Computed properties of BaSrRuO4 (I4mm)

The starting structure is that of Sr2RuO4 (I4/mmm), with 1/2 of the Sr replaced by Ba in one ordered arrangement.

How was it computed?
Structure relaxed by PBEsol in the program Quantum ESPRESSO. Relaxed separately: the machine-learned potential MACE-MPA-0.

Computing times, on virtual CPUs of a shared server
Method | k-points | One run
PBEsol (Quantum ESPRESSO) | 10×10×10 | 59 s on 8 CPUs
MACE-MPA-0 | n/a | under 1 s on 1 CPU
One run is the wall time to compute the 7-atom cell from scratch, at fixed geometry with those k-points, plus any analysis of its bands, orbitals and charges, which differs between methods.

The density of states is a broadened average over interpolated bands, and can be 20% or more from the value at the Fermi level itself.

Where are the atoms?
Tetragonal, I4mm (No. 107), with a = 3.887 Å, c = 13.057 Å
O 2a (0, 0, 0.1606), 2a (0, 0, 0.8435), 4b (0, 1/2, 0.4953)
Sr 2a (0, 0, 0.3565)
Ru 2a (0, 0, 0.9996)
Ba 2a (0, 0, 0.6491)

What does the calculation predict?
Method | Formation energy (eV/atom) | Volume per atom (Å³) | Bulk modulus (GPa) | Density of states at E_F (states/eV per atom)
PBEsol | −2.162 | 14.09 | n/a | 0.52
MACE-MPA-0 | −2.169 | 14.98 | 103 | n/a

It has no band gap in PBEsol, and the states at the Fermi level are mainly Ru d and O p.

What is known of its stability?
At 0 K, MACE-MPA-0 finds a vibration that is very soft or unstable.